Hexagonal TaNbAl6 from first principles

TaNbAl6 was modelled from TaMoCu6 (P-6m2; itself made from TaMoCo6 by substitution) by replacing Mo by W, then replacing Cu by Al, then replacing W by Nb.

How was it computed?
PBEsol: plane-wave DFT (GPAW), gave the structure
PET-MAD-S 1.6: machine-learned potential, relaxed for itself

Computing times, on virtual CPUs of a shared server
Method | k-points | One run
PBEsol (GPAW) | 8×8×8 | 2.8 min on 2 CPUs
PET-MAD-S 1.6 | n/a | under 1 s on 1 CPU
One run is the wall time to compute the 8-atom cell from scratch, at fixed geometry with those k-points, plus any analysis of its bands, orbitals and charges, which differs between methods.

A machine-learned potential finds that this structure, once disturbed, distorts and gains at least 15 meV per atom. The density of states is a broadened average over interpolated bands, and can be 20% or more from the value at the Fermi level itself.

Where are the atoms?
The crystal is hexagonal (P-6m2). Its primitive cell in extended XYZ format, in Å:
8
Lattice="5.5758 0 0 -2.7879 4.8288 0 0 0 4.6912" pbc="T T T"
Al 1.4 2.411 0
Al 2.788 0.007 0
Al 4.176 2.411 0
Al 4.172 0.81 2.346
Al 2.788 3.208 2.346
Al 1.404 0.81 2.346
Nb 0 0 0
Ta 0 3.219 2.346

What does the calculation predict?
Property | PBEsol | PET-MAD-S 1.6
Formation energy (eV/atom) | −0.193 | −0.236
Volume per atom (Å³) | 15.79 | 15.71
Density of states at E_F (states/eV per atom) | 0.48 | n/a

It has no band gap in PBEsol, and the states at the Fermi level are mainly Nb d and Ta d.

What is known of its stability?
At 0 K, PET-MAD-S 1.6 finds it unstable, with imaginary vibration at the zone centre (down to 113i cm⁻¹).